Orthorhombic TaNbPd2 from first principles

This crystal was modelled from TaPd (P4/nmm) by making a 2 + 2 superlattice of Ta and Nb (110) planes.

Our DFT code relaxed the cell in r2SCAN, with our DFT code's soft PAW datasets, plane waves to 500 eV, Gaussian smearing of 0.1 eV. That geometry also served for the hybrid HSE12+SOC (our DFT code). A copy was also relaxed with the hybrid HSE06 (our DFT code) and the machine-learned potential PET-MAD-S 1.6.

Computing times, on virtual CPUs of a shared AMD EPYC server
Method | k-points | One run
r2SCAN (our DFT code) | 7×5×4 | 2.6 min on 1 CPU
r2SCAN (VASP) | 7×5×4 | not given
MVS (VASP) | 7×5×4 | not given
HSE12+SOC (our DFT code) | 7×5×4 | 34 min on 16 CPUs
HSE06 (our DFT code) | 7×5×4 | 3.4 min on 12 CPUs
PET-MAD-S 1.6 | n/a | under 1 s on 1 CPU
One run is the wall time to compute the 16-atom cell from scratch, at fixed geometry with those k-points, plus any analysis of its bands, orbitals and charges, which differs between methods.

HSE06 tends to make a metal's bands too wide and its moments too large, so a GGA is often nearer to measurement. HSE12+SOC tends to make a metal's bands too wide and its moments too large, so a GGA is often nearer to measurement. HSE12 is a refit of the screened hybrid HSE06, with more exact exchange. The density of states is a broadened average over interpolated bands, and can be 20% or more from the value at the Fermi level itself.

{"space_group": "Pccm (No. 49)", "abc_angstrom": [6.036, 9.356, 4.665], "angles": [90, 90, 90], "sites": [["Pd", "4q", 0.3684, 0.3744, 0], ["Pd", "4q", 0.6301, 0.1246, 0], ["Nb", "4q", 0.1428, 0.6264, 0], ["Ta", "4q", 0.1462, 0.1237, 0]]}

Property | Method and value
Formation energy (eV/atom) | r2SCAN gives −0.337, HSE06 gives −0.448, PET-MAD-S 1.6 gives −0.357
Volume per atom (Å³) | r2SCAN gives 16.46, HSE06 gives 16.37, PET-MAD-S 1.6 gives 16.48
Bulk modulus (GPa) | PET-MAD-S 1.6 gives 186
Density of states within 0.4 eV of E_F (states/eV per atom) | r2SCAN gives 0.68, HSE06 gives 0.51, HSE12+SOC gives 0.45

It has no band gap in r2SCAN. It has none in HSE12+SOC or HSE06 either.

At 0 K, PBEsol in our DFT code finds almost no stiffness against one strain.